Relaxed structures: Ti2CN

In Ti2CN, one Ti atom in 16 (next to 2 C and 4 N) was replaced by Nb or Sn. All runs used one cell of 32 atoms, in which the atoms and the lattice relaxed.

Nb substituting for Ti (next to 2 C and 4 N) in Ti2CN (P4/mmm), 1 in 16, relaxed in PBE:
{"group": "I4/mmm", "cell": {"a": 8.6, "c": 8.591}, "sites": [["C", "4d", 0, 0.5, 0.25], ["C", "4e", 0, 0, 0.2532], ["C", "8f", 0.25, 0.25, 0.25], ["N", "8i", 0, 0.2538, 0], ["N", "8j", 0, 0.2501, 0.5], ["Nb", "2a", 0, 0, 0], ["Ti", "2b", 0, 0, 0.5], ["Ti", "4c", 0, 0.5, 0], ["Ti", "8h", 0.2497, 0.2497, 0], ["Ti", "16n", 0, 0.2505, 0.2513]]}

Sn substituting for Ti (next to 2 C and 4 N) in Ti2CN (P4/mmm), 1 in 16, relaxed in PBE:
{"group": "I4/mmm", "cell": {"a": 8.644, "c": 8.617}, "sites": [["C", "4d", 0, 0.5, 0.25], ["C", "4e", 0, 0, 0.2528], ["C", "8f", 0.25, 0.25, 0.25], ["N", "8i", 0, 0.2563, 0], ["N", "8j", 0, 0.2503, 0.5], ["Sn", "2a", 0, 0, 0], ["Ti", "2b", 0, 0, 0.5], ["Ti", "4c", 0, 0.5, 0], ["Ti", "8h", 0.245, 0.245, 0.5], ["Ti", "16n", 0, 0.253, 0.2525]]}
